Tetragonal NiAu2 from first principles

The starting structure is a calculated one from the Alexandria database (agm003157932).

Method
We optimised the atoms and lattice with plane-wave r2SCAN in our DFT code, keeping the symmetry. We then ran RPA@r2SCAN (VASP) on the result. For comparison we relaxed it with the hybrid HSE06 (our DFT code) and PBEsol (our DFT code).

Computing times, on virtual CPUs of a shared AMD EPYC server
Method | k-points | One run
r2SCAN (our DFT code) | 13×13×13 | 44 s on 1 CPU
r2SCAN (VASP) | 13×13×13 | not given
PBEsol (our DFT code) | 13×13×13 | 28 s on 1 CPU
r2SCAN+SOC (VASP) | 13×13×13 | not given
r2SCAN (our DFT code, second run) | 13×13×13 | 23 s on 1 CPU
HSE06 (our DFT code) | 11×11×11 | 43 s on 6 CPUs
HSEsol (our DFT code) | 11×11×11 | 37 s on 6 CPUs
RPA@r2SCAN (VASP) | n/a | not given
PBEsol+DMFT (w2dynamics) | 18×18×18 | not given
One run is the wall time to compute the 3-atom cell from scratch, at fixed geometry with those k-points, plus any analysis of its bands, orbitals and charges, which differs between methods. The RPA's time for a cell covers about twenty starts of its program, on the primitive cell and several k-meshes, which count as one run. DMFT's k-points and times are for primitive cells, which can have fewer atoms, and one run covers its bands and all the iterations of its loop.

The properties listed below are for a state with no moment on Ni. The RPA's numerical error is about 5 meV per atom in a crystal with a clear gap and 15 in one without, or at times three times that, so it doesn't resolve smaller differences. Its formation energies count from magnetic elements whose own energies can be 0.1 to 0.2 eV per atom off. HSE06 tends to make a metal's bands too wide and its moments too large, so a GGA is often nearer to measurement. The density of states is a broadened average over interpolated bands, and can be 20% or more from the value at the Fermi level itself. A review of the runs doubts the density of states from r2SCAN (our DFT code), PBEsol (our DFT code), r2SCAN+SOC (VASP) and r2SCAN (our DFT code, second run), as the average over energy may be far from the value at the Fermi level itself, and can even change the other way.

Structure
The crystal is tetragonal (I4/mmm). Its primitive cell in POSCAR format:
NiAu2
1.0
0 -2.8896 0
-2.8896 0 0
1.4448 -1.4448 -5.4405
Ni Au
1 2
Direct
0 0 0
0.3468 0.6532 0.3063
0.6532 0.3468 0.6937

Stability
At 0 K, r2SCAN finds no imaginary vibration at the zone centre. In r2SCAN it is unstable against its elements.

Properties
Property | Method and value
Formation energy (eV/atom) | r2SCAN gives 0.083, HSE06 gives 0.133, PBEsol gives 0.053, RPA@r2SCAN gives 0.058
Volume per atom (Å³) | r2SCAN gives 15.14, HSE06 gives 15.13, PBEsol gives 14.78
Bulk modulus (GPa) | HSE06 gives 160, PBEsol gives 187
Density of states at E_F (states/eV per atom) | r2SCAN gives 0.84, HSE06 gives 0.35, PBEsol gives 0.90
Shear modulus (GPa) | PBEsol gives 37
Debye temperature from elasticity (K) | PBEsol gives 203

It has no band gap in r2SCAN, and the states at the Fermi level are mainly Ni d. It has none in HSE06 or HSEsol either. Dynamical mean-field theory (PBEsol+DMFT in w2dynamics; U = 8.5 eV and J = 0.93 eV on Ni d) describes the paramagnet at 600 K. Such results depend on U and J. The paramagnet is a Fermi liquid. It has a mass enhancement of 2.3 and no large unscreened d moment.